Crystal record: Pb2MgSSe2 (Imm2)

Pb2MgSSe2 was modelled from Pb2SnSSe2 (Imm2; itself made from PbSe by substitution) by replacing Sn by Mg.

Method
r2SCAN: meta-GGA DFT (our DFT code), gave the structure
HSE06: hybrid DFT (VASP), at the r2SCAN geometry
PBEsol: plane-wave DFT (our DFT code), relaxed for itself

Computing times, on virtual CPUs of a shared AMD EPYC server
Method | k-points | One run
r2SCAN (our DFT code) | 6×6×6 | 80 s on 1 CPU
PBEsol (our DFT code) | 6×6×6 | 32 s on 1 CPU
r2SCAN+SOC (our DFT code) | 6×6×6 | 84 s on 2 CPUs
mBEEF (VASP) | 6×6×6 | not given
HSE06 (VASP) | 4×4×4 | not given
HISS (our DFT code) | 4×4×4 | 2 min on 1 CPU
One run is the wall time to compute the 6-atom cell from scratch, at fixed geometry with those k-points, plus any analysis of its bands, orbitals and charges, which differs between methods. Semilocal runs correct the energies, forces and stresses of HISS (our DFT code) for a coarse k-mesh, and a single run's time leaves them out.

Spin-orbit coupling is left out of the properties listed below, though the crystal holds Pb. The formation energy's elemental references include the S8 molecule.

Structure
The crystal is orthorhombic (Imm2). Its primitive cell in POSCAR format:
Pb2MgSSe2
1.0
-4.0913 0 0
0 5.9568 0
2.0457 -2.9784 -6.306
S Se Mg Pb
1 2 1 2
Direct
0.3084 0.8084 0.6169
0.0235 0.5235 0.047
0.6648 0.1648 0.3295
0.6748 0.6748 0.3496
0.9935 0.9935 0.9869
0.335 0.335 0.6701

Properties
Property | Method and value
Band gap (eV) | r2SCAN gives 0.83, HSE06 gives 1.01, PBEsol gives 0.41
Formation energy (eV/atom) | r2SCAN gives −0.908, PBEsol gives −0.759
Volume per atom (Å³) | r2SCAN gives 25.61, PBEsol gives 24.87
Bulk modulus (GPa) | PBEsol gives 58

In r2SCAN the gap is indirect; the valence edge is mainly Se p and S p; the conduction edge is mainly Pb p. Local-orbital vdW-DF in the program SIESTA disagrees on the volume per atom, giving 27.66 Å³.

Stability
At 0 K, r2SCAN finds it unstable, with imaginary vibration at the zone centre (down to 34i cm⁻¹), though PBEsol finds no imaginary vibration at the zone centre.